Relaxed structures: Ca2SbVO6

In Ca2SbVO6, every Sb atom was replaced by As or Bi. Each began in the structure of Ca2SbVO6, and the atoms and the lattice relaxed within its symmetry.

Ca2AsVO6 (I4/m), held on the lattice of Ca2SbVO6, relaxed in PBE (Quantum ESPRESSO):
{"group": "I4/m", "cell": {"a": 5.51, "c": 7.957}, "sites": [["As", "2a", 0, 0, 0], ["Ca", "4d", 0, 0.5, 0.25], ["O", "4e", 0, 0, 0.2621], ["O", "8h", 0.1689, 0.6961, 0.5], ["V", "2b", 0, 0, 0.5]]}
